Relaxed structures: MoReSe4

In MoReSe4 at 1.5 GPa, every Re atom was replaced by Ta, W or Pt. Each began in the structure of MoReSe4, and the atoms and the lattice relaxed at 1.5 GPa within its symmetry.

MoTaSe4 (P-6m2), at 1.5 GPa, relaxed in rev-vdW-DF2 (VASP):
{"group": "P-6m2", "cell": {"a": 3.359, "c": 12.664}, "sites": [["Mo", "1b", 0, 0, 0.5], ["Se", "2g", 0, 0, 0.1349], ["Se", "2h", "1/3", "2/3", 0.3696], ["Ta", "1c", "1/3", "2/3", 0]]}

MoWSe4 (P-6m2), at 1.5 GPa, relaxed in rev-vdW-DF2 (VASP):
{"group": "P-6m2", "cell": {"a": 3.286, "c": 12.778}, "sites": [["Mo", "1b", 0, 0, 0.5], ["Se", "2g", 0, 0, 0.1322], ["Se", "2h", "1/3", "2/3", 0.3686], ["W", "1c", "1/3", "2/3", 0]]}

MoPtSe4 (P-6m2), at 1.5 GPa, relaxed in rev-vdW-DF2 (VASP):
{"group": "P-6m2", "cell": {"a": 3.358, "c": 12.413}, "sites": [["Mo", "1b", 0, 0, 0.5], ["Pt", "1c", "1/3", "2/3", 0], ["Se", "2g", 0, 0, 0.1341], ["Se", "2h", "1/3", "2/3", 0.3666]]}
